Mo2CAs (P-6m2)

Mo2CAs was derived from Mo2CN (P-6m2; itself made from MoN by substitution) by replacing N by As.

Method
We optimised the atoms and lattice with plane-wave PBEsol, keeping the symmetry. For comparison we relaxed it with the machine-learned potential PET-OMat-S.

Computing times, on virtual CPUs of a shared Intel Xeon (Granite Rapids) server
Method | k-points | One run
PBEsol | 14×14×6 | 42 s on 1 CPU
r2SCAN | 14×14×6 | 24 s on 1 CPU
PET-OMat-S | n/a | under 1 s on 1 CPU
One run is the wall time to compute the 4-atom cell from scratch, at fixed geometry with those k-points, plus any analysis of its bands, orbitals and charges, which differs between methods.

The formation energy's elemental references include diamond-cubic C. The plasma energy is the unscreened one, from the bands' slopes on the Fermi surface, which was sampled on a fine grid of its own, and not on the k-mesh. It is not the plasmon's energy, which is shifted by transitions between bands. Among metals that have been measured, Drude fits to optical data mostly come within 10% of such values for simple and noble metals. They are up to about 40% lower for transition metals and their compounds, and lower still for strongly correlated ones. The mean over directions is a root mean square. The resistivity is only the part that phonons cause in a perfect, ordered crystal, by the Boltzmann equation with harmonic phonons and no thermal expansion. In tests, half of 39 compounds measured 1.2 to 2 times PBEsol's, in part from their defects. A third measured more, carbides often several times as much, and a few somewhat less. The mean over directions is the inverse of the mean conductivity, and is near a polycrystal's value.

Structure
data_Mo2CAs
_symmetry_space_group_name_H-M 'P-6m2'
_symmetry_Int_Tables_number 187
_cell_length_a 3.017
_cell_length_b 3.017
_cell_length_c 6.483
_cell_angle_alpha 90
_cell_angle_beta 90
_cell_angle_gamma 120
loop_
_atom_site_label
_atom_site_fract_x
_atom_site_fract_y
_atom_site_fract_z
C1 0.6667 0.3333 0.5
As1 0.3333 0.6667 0
Mo1 0 0 0.2921

Properties
Formation energy (eV/atom): PBEsol gives −0.093, PET-OMat-S gives 0.003
Volume per atom (Å³): PBEsol gives 12.78, PET-OMat-S gives 13.17
Resistivity from phonons at 300 K (mean over directions), in μΩ cm: PBEsol gives 22.4
Drude plasma energy (mean over directions), in eV: PBEsol gives 5.07

It has no band gap in PBEsol, and the states at the Fermi level are mainly Mo d.

Stability
At 0 K, PBEsol finds no imaginary vibration in a supercell of 72 atoms.